Crystal record: AgCu (I41/amd)

This crystal was built from AuCu (I41/amd) by replacing Au by Ag.

Method
The geometry is from r2SCAN (our DFT code, 500 eV cutoff) under symmetry constraints. Values from PBEsol (our DFT code) follow a separate relaxation.

Computing times, on virtual CPUs of a shared AMD EPYC server
Method | k-points | One run
r2SCAN (our DFT code) | 13×13×13 | 60 s on 1 CPU
PBEsol (our DFT code) | 13×13×13 | 34 s on 1 CPU
MS1 (VASP) | 13×13×13 | not given
r2SCAN+rVV10 (VASP) | 13×13×13 | not given
HSE06 (our DFT code) | 11×11×11 | 48 s on 8 CPUs
One run is the wall time to compute the 4-atom cell from scratch, at fixed geometry with those k-points, plus any analysis of its bands, orbitals and charges, which differs between methods.

A machine-learned potential finds that this structure, once disturbed, distorts and gains at least 12 meV per atom. The plasma energy is the unscreened one, from the bands' slopes on the Fermi surface, which was sampled on a fine grid of its own, and not on the k-mesh. It is not the plasmon's energy, which is shifted by transitions between bands. Among metals that have been measured, Drude fits to optical data mostly come within 10% of such values for simple and noble metals. They are up to about 40% lower for transition metals and their compounds, and lower still for strongly correlated ones. The mean over directions is a root mean square. The product ρλ of resistivity and mean free path follows from the Fermi surface alone, which was sampled on a fine grid of its own, and not on the k-mesh. It assumes one mean free path λ for all electrons, and gives neither ρ nor λ by itself. The smaller it is, the less resistivity a thin film's or wire's surfaces add. As a guide to real films it is rough: among metals that have been measured, fits to resistivity against thickness match it for some, and are larger for most, at times tenfold. The mean over directions is a harmonic one.

Structure
The crystal is tetragonal (I41/amd). Its primitive cell in POSCAR format:
AgCu
1.0
-1.9142 1.9142 3.9392
1.9142 -1.9142 3.9392
1.9142 1.9142 -3.9392
Cu Ag
2 2
Direct
0.25 0.75 0.5
0.5 0.5 0
0 0 0
0.75 0.25 0.5

Properties
Property | r2SCAN | PBEsol
Formation energy (eV/atom) | 0.127 | 0.107
Volume per atom (Å³) | 14.43 | 14.09
Drude plasma energy (mean over directions), in eV | 9.25 | 9.04
Resistivity times mean free path, ρλ (mean over directions), in 10⁻¹⁶ Ω m² | 7.6 | 7.5

It has no band gap in r2SCAN. It has none in HSE06 either. Local-orbital BLYP in the program SIESTA disagrees on the volume per atom, giving 16.01 Å³.

Experiment
A sample of this composition has been made, with a cell that fits Fm-3m (Klement, 1962).

Stability
At 0 K, PBEsol finds no imaginary vibration at the zone centre, though the machine-learned potential SevenNet-l3i5 finds almost no stiffness against one strain. In r2SCAN it is unstable against its elements.